Relaxed structures: ScGaN2

In ScGaN2, one Ga atom in 8 (site 2 of 2) was replaced by Al or Sn. All runs used one cell of 32 atoms, in which the atoms and the lattice relaxed.

ScGaN2 (Cm), relaxed in r2SCAN:
{"group": "Cm", "cell": {"a": 11.399, "b": 3.382, "c": 6.081, "beta": 121.49}, "sites": [["Ga", "2a", 0.001, 0.5, 0.8508], ["Ga", "2a", 0.2526, 0.5, 0.4259], ["N", "2a", 0.1929, 0, 0.5042], ["N", "2a", 0.2094, 0.5, 0.0679], ["N", "2a", 0.4349, 0, 0.0787], ["N", "2a", 0.463, 0.5, 0.6454], ["Sc", "2a", 0.2206, 0, 0.8795], ["Sc", "2a", 0.4755, 0.5, 0.2975]]}

ScGaN2 (Cm), relaxed in r2SCAN0:
{"group": "Cm", "cell": {"a": 11.328, "b": 3.371, "c": 6.061, "beta": 121.64}, "sites": [["Ga", "2a", 0.0006, 0.5, 0.8507], ["Ga", "2a", 0.2524, 0.5, 0.4255], ["N", "2a", 0.1936, 0, 0.5046], ["N", "2a", 0.2099, 0.5, 0.0686], ["N", "2a", 0.4352, 0, 0.0786], ["N", "2a", 0.4637, 0.5, 0.6464], ["Sc", "2a", 0.2199, 0, 0.8788], ["Sc", "2a", 0.4748, 0.5, 0.2966]]}

Al substituting for Ga (site 2 of 2) in ScGaN2 (Cm), 1 in 8, relaxed in r2SCAN:
32
Lattice="0 -6.7513 0 2.8786 -3.3757 -5.3382 8.6186 3.3757 4.5065" pbc="T T T"
Ga 2.451 -8.439 -4.531
Ga 2.451 -5.063 -4.531
N 4.277 -8.44 -3.641
N 4.277 -5.063 -3.641
Sc 3.81 -6.751 -2.518
Sc 3.811 -3.376 -2.522
Sc 6.47 -5.068 -2.245
Sc 6.47 -1.683 -2.245
N 5.609 -3.376 -1.477
N 5.597 -6.751 -1.448
N 8.306 -5.066 -1.208
N 8.306 -1.685 -1.208
N 2.563 -6.751 -0.793
N 2.575 -3.376 -0.784
Ga 8.419 -3.376 -0.204
Ga 8.399 0 -0.193
Ga 2.689 -5.068 0.219
Ga 2.689 -1.683 0.219
Ga 5.321 -3.376 0.396
Al 5.317 0 0.381
N 10.26 -3.376 0.695
N 10.253 0 0.699
N 4.533 -5.102 1.098
N 4.533 -1.649 1.098
N 7.063 0 1.244
N 7.142 -3.376 1.285
Sc 6.668 -1.684 2.398
Sc 6.668 1.684 2.398
Sc 9.339 -3.376 2.678
Sc 9.361 0 2.692
N 8.474 -1.682 3.442
N 8.474 1.682 3.442

Al substituting for Ga (site 2 of 2) in ScGaN2 (Cm), 1 in 8, relaxed in PBEsol:
32
Lattice="0 -6.7416 0 2.8867 -3.3708 -5.3491 8.5006 3.3708 4.4391" pbc="T T T"
Ga 2.458 -8.428 -4.543
Ga 2.458 -5.055 -4.543
N 4.288 -8.428 -3.643
N 4.288 -5.055 -3.643
Sc 3.77 -6.742 -2.545
Sc 3.769 -3.371 -2.547
Sc 6.394 -5.06 -2.303
Sc 6.394 -1.681 -2.303
N 5.558 -6.742 -1.487
N 5.567 -3.371 -1.51
N 8.232 -5.059 -1.268
N 8.232 -1.683 -1.268
N 2.551 -6.742 -0.812
N 2.552 -3.371 -0.806
Ga 8.329 -3.371 -0.271
Ga 8.308 0 -0.261
Ga 2.654 -5.059 0.191
Ga 2.654 -1.683 0.191
Al 5.256 0 0.339
Ga 5.266 -3.371 0.357
N 10.17 -3.371 0.637
N 10.162 0 0.64
N 4.496 -5.092 1.079
N 4.496 -1.65 1.079
N 7.012 0 1.217
N 7.091 -3.371 1.256
Sc 6.565 -1.683 2.347
Sc 6.565 1.683 2.347
Sc 9.203 -3.371 2.592
Sc 9.218 0 2.602
N 8.372 -1.681 3.38
N 8.372 1.681 3.38

Al substituting for Ga (site 2 of 2) in ScGaN2 (Cm), 1 in 8, relaxed in r2SCAN0:
32
Lattice="0 -6.733 0 2.8708 -3.3665 -5.3291 8.5233 3.3665 4.4601" pbc="T T T"
Ga 2.444 -8.416 -4.528
Ga 2.444 -5.05 -4.528
N 4.263 -8.416 -3.638
N 4.263 -5.05 -3.638
Sc 3.771 -6.733 -2.527
Sc 3.771 -3.366 -2.532
Sc 6.403 -5.054 -2.263
Sc 6.403 -1.679 -2.263
N 5.552 -6.733 -1.456
N 5.563 -3.366 -1.486
N 8.239 -5.052 -1.228
N 8.239 -1.681 -1.228
N 2.547 -6.733 -0.794
N 2.556 -3.366 -0.787
Ga 8.341 -3.366 -0.235
Ga 8.321 0 -0.227
Ga 2.661 -5.054 0.206
Ga 2.661 -1.679 0.206
Ga 5.271 -3.366 0.37
Al 5.268 0 0.358
N 10.176 -3.366 0.66
N 10.169 0 0.663
N 4.498 -5.085 1.082
N 4.498 -1.648 1.082
N 7.012 0 1.222
N 7.084 -3.366 1.259
Sc 6.585 -1.68 2.361
Sc 6.585 1.68 2.361
Sc 9.228 -3.366 2.63
Sc 9.248 0 2.643
N 8.385 -1.678 3.405
N 8.385 1.678 3.405

Al substituting for Ga (site 2 of 2) in ScGaN2 (Cm), 1 in 8, relaxed in HSE06:
32
Lattice="0 -6.7573 0 2.8753 -3.3787 -5.3338 8.5891 3.3787 4.4923" pbc="T T T"
Ga 2.443 -8.447 -4.53
Ga 2.443 -5.068 -4.53
N 4.269 -8.447 -3.634
N 4.269 -5.068 -3.634
Sc 3.801 -6.757 -2.519
Sc 3.802 -3.379 -2.525
Sc 6.451 -5.072 -2.246
Sc 6.451 -1.685 -2.246
N 5.586 -6.757 -1.452
N 5.598 -3.379 -1.483
N 8.287 -5.07 -1.217
N 8.287 -1.687 -1.217
N 2.561 -6.757 -0.796
N 2.572 -3.379 -0.788
Ga 8.39 -3.379 -0.213
Ga 8.37 0 -0.204
Ga 2.677 -5.073 0.215
Ga 2.677 -1.684 0.215
Ga 5.301 -3.379 0.387
Al 5.297 0 0.374
N 10.231 -3.379 0.69
N 10.225 0 0.693
N 4.52 -5.105 1.098
N 4.52 -1.652 1.098
N 7.044 0 1.241
N 7.121 -3.379 1.282
Sc 6.645 -1.685 2.385
Sc 6.645 1.685 2.385
Sc 9.307 -3.379 2.666
Sc 9.329 0 2.68
N 8.449 -1.684 3.426
N 8.449 1.684 3.426

Sn substituting for Ga (site 2 of 2) in ScGaN2 (Cm), 1 in 8, relaxed in r2SCAN:
32
Lattice="0 -6.7801 0 2.8241 -3.3901 -5.1876 9.2734 3.3901 4.821" pbc="T T T"
N 4.157 -8.452 -3.505
N 4.157 -5.109 -3.505
Sc 4.094 -6.78 -2.285
Sc 4.04 -3.39 -2.339
Sc 6.93 -5.07 -1.891
Sc 6.93 -1.71 -1.891
N 5.865 -3.39 -1.322
N 5.911 -6.78 -1.232
N 8.767 -5.092 -0.89
N 8.767 -1.689 -0.89
N 2.621 -3.39 -0.777
N 2.719 -6.78 -0.68
Ga 8.959 0 0.139
Ga 8.873 -3.39 0.161
Ga 2.741 -5.031 0.321
Ga 2.741 -1.749 0.321
Ga 11.643 -5.073 0.447
Ga 11.643 -1.707 0.447
Ga 5.575 -3.39 0.59
Sn 5.525 0 0.814
N 10.695 -3.39 1.036
N 10.764 0 1.018
N 4.526 -4.916 1.211
N 4.526 -1.864 1.211
N 7.376 -3.39 1.47
N 7.629 0 1.568
Sc 7.347 -1.712 2.72
Sc 7.347 1.712 2.72
Sc 10.068 0 3.036
Sc 10.171 -3.39 3.119
N 9.138 -1.718 3.726
N 9.138 1.718 3.726

Sn substituting for Ga (site 2 of 2) in ScGaN2 (Cm), 1 in 8, relaxed in PBEsol:
32
Lattice="0 -6.829 0 2.8796 -3.4145 -5.3112 8.7646 3.4145 4.5596" pbc="T T T"
Ga 2.447 -8.529 -4.493
Ga 2.447 -5.129 -4.493
N 4.254 -8.521 -3.614
N 4.254 -5.137 -3.614
Sc 3.868 -6.829 -2.49
Sc 3.852 -3.414 -2.512
Sc 6.597 -5.107 -2.187
Sc 6.597 -1.722 -2.187
N 5.69 -6.829 -1.457
N 5.667 -3.414 -1.488
N 8.421 -5.127 -1.15
N 8.421 -1.702 -1.15
N 2.623 -6.829 -0.76
N 2.541 -3.414 -0.848
Ga 8.587 0 -0.152
Ga 8.535 -3.414 -0.135
Ga 2.643 -5.066 0.211
Ga 2.643 -1.763 0.211
Ga 5.409 -3.414 0.398
Sn 5.287 0 0.555
N 10.415 0 0.743
N 10.376 -3.414 0.764
N 4.458 -4.952 1.117
N 4.458 -1.877 1.117
N 7.202 -3.414 1.323
N 7.348 0 1.38
Sc 6.856 -1.717 2.495
Sc 6.856 1.717 2.495
Sc 9.48 0 2.698
Sc 9.554 -3.414 2.772
N 8.645 -1.719 3.492
N 8.645 1.719 3.492

Sn substituting for Ga (site 2 of 2) in ScGaN2 (Cm), 1 in 8, relaxed in HSE06:
32
Lattice="0 -6.7767 0 2.8173 -3.3883 -5.1797 9.2729 3.3883 4.8255" pbc="T T T"
N 4.147 -8.448 -3.494
N 4.147 -5.105 -3.494
Sc 4.095 -6.777 -2.28
Sc 4.043 -3.388 -2.33
Sc 6.932 -5.062 -1.881
Sc 6.932 -1.714 -1.881
N 5.863 -3.388 -1.314
N 5.909 -6.777 -1.229
N 8.763 -5.092 -0.883
N 8.763 -1.685 -0.883
N 2.625 -3.388 -0.774
N 2.717 -6.777 -0.683
Ga 8.865 -3.388 0.168
Ga 8.946 0 0.153
Ga 2.74 -5.03 0.326
Ga 2.74 -1.746 0.326
Ga 11.632 -5.071 0.458
Ga 11.632 -1.706 0.458
Ga 5.569 -3.388 0.598
Sn 5.52 0 0.806
N 10.685 -3.388 1.048
N 10.752 0 1.034
N 4.53 -4.925 1.215
N 4.53 -1.852 1.215
N 7.372 -3.388 1.481
N 7.594 0 1.567
Sc 7.349 -1.71 2.725
Sc 7.349 1.71 2.725
Sc 10.168 -3.388 3.128
Sc 10.077 0 3.052
N 9.138 -1.715 3.727
N 9.138 1.715 3.727
